Relaxed structures: Cs2Se

Hydrostatic pressure was applied to Cs2Se. The atoms and the lattice relaxed at each pressure.

Cs2Se (P63/mmc), at 0.5 GPa, relaxed in PBE (GPAW):
{"group": "P6_3/mmc", "cell": {"a": 6.022, "c": 8.018}, "sites": [["Cs", "2a", 0, 0, 0], ["Cs", "2d", "1/3", "2/3", 0.75], ["Se", "2c", "1/3", "2/3", 0.25]]}

Cs2Se (P63/mmc), at 1 GPa, relaxed in PBE (GPAW):
{"group": "P6_3/mmc", "cell": {"a": 5.981, "c": 7.875}, "sites": [["Cs", "2a", 0, 0, 0], ["Cs", "2d", "1/3", "2/3", 0.75], ["Se", "2c", "1/3", "2/3", 0.25]]}

Cs2Se (P63/mmc), at 2 GPa, relaxed in PBE (GPAW):
{"group": "P6_3/mmc", "cell": {"a": 5.909, "c": 7.664}, "sites": [["Cs", "2a", 0, 0, 0], ["Cs", "2d", "1/3", "2/3", 0.75], ["Se", "2c", "1/3", "2/3", 0.25]]}
